Relaxed structures: Al5P2As3

One point defect at a time was put into Al5P2As3: Al vacancy (site 3 of 5); Al-on-P antisite (site 2 of 2). The perfect cell has 70 atoms. Its lattice was held, and the atoms relaxed.

A neutral Al vacancy (site 3 of 5) in Al5P2As3 (R3m), 70-atom cell, spin-polarized, relaxed in PBE:
{"group": "R3", "cell": {"a": 10.549, "c": 48.84}, "sites": [["Al", "3a", 0, 0, 0.1169], ["Al", "3a", 0, 0, 0.3138], ["Al", "3a", 0, 0, 0.5145], ["Al", "3a", 0, 0, 0.7152], ["Al", "9b", 0.0463, 0.809, 0.5789], ["Al", "9b", 0.0467, 0.8133, 0.9791], ["Al", "9b", 0.0468, 0.8084, 0.3816], ["Al", "9b", 0.0476, 0.8095, 0.1812], ["Al", "9b", 0.0478, 0.8096, 0.7835], ["Al", "9b", 0.1419, 0.4298, 0.9122], ["Al", "9b", 0.1425, 0.4286, 0.1167], ["Al", "9b", 0.1426, 0.4285, 0.3136], ["Al", "9b", 0.1433, 0.4292, 0.715], ["Al", "9b", 0.1439, 0.4298, 0.5147], ["As", "3a", 0, 0, 0.3644], ["As", "3a", 0, 0, 0.7659], ["As", "3a", 0, 0, 0.959], ["As", "9b", 0.0472, 0.8089, 0.4324], ["As", "9b", 0.0472, 0.8093, 0.6296], ["As", "9b", 0.0473, 0.8105, 0.0303], ["As", "9b", 0.1428, 0.4286, 0.3644], ["As", "9b", 0.1431, 0.4287, 0.7657], ["As", "9b", 0.1432, 0.4289, 0.9629], ["P", "3a", 0, 0, 0.1657], ["P", "3a", 0, 0, 0.5633], ["P", "9b", 0.0456, 0.8084, 0.2301], ["P", "9b", 0.0477, 0.8096, 0.8324], ["P", "9b", 0.1337, 0.4166, 0.5631], ["P", "9b", 0.1428, 0.4285, 0.1656]]}

A neutral Al-on-P antisite (site 2 of 2) in Al5P2As3 (R3m), 70-atom cell, spin-polarized, relaxed in PBE:
{"group": "R3", "cell": {"a": 10.549, "c": 48.84}, "sites": [["Al", "3a", 0, 0, 0.0236], ["Al", "3a", 0, 0, 0.1706], ["Al", "3a", 0, 0, 0.3717], ["Al", "3a", 0, 0, 0.5721], ["Al", "3a", 0, 0, 0.7692], ["Al", "3a", 0, 0, 0.97], ["Al", "9b", 0.0454, 0.8087, 0.6406], ["Al", "9b", 0.0469, 0.8094, 0.2389], ["Al", "9b", 0.048, 0.8098, 0.8373], ["Al", "9b", 0.049, 0.8108, 0.4361], ["Al", "9b", 0.0521, 0.7968, 0.0385], ["Al", "9b", 0.1406, 0.4312, 0.3717], ["Al", "9b", 0.1417, 0.4269, 0.5718], ["Al", "9b", 0.1432, 0.4286, 0.7689], ["Al", "9b", 0.1433, 0.4277, 0.1706], ["Al", "9b", 0.1437, 0.4296, 0.974], ["As", "3a", 0, 0, 0.2213], ["As", "3a", 0, 0, 0.6227], ["As", "3a", 0, 0, 0.8199], ["As", "9b", 0.0474, 0.8098, 0.2895], ["As", "9b", 0.0478, 0.8099, 0.888], ["As", "9b", 0.0489, 0.8104, 0.4868], ["As", "9b", 0.1398, 0.4241, 0.6225], ["As", "9b", 0.1432, 0.4288, 0.8197], ["As", "9b", 0.1442, 0.4283, 0.2212], ["P", "3a", 0, 0, 0.4206], ["P", "9b", 0.0417, 0.8094, 0.6893], ["P", "9b", 0.0484, 0.8079, 0.0875], ["P", "9b", 0.1421, 0.4332, 0.0227], ["P", "9b", 0.1426, 0.429, 0.4205]]}
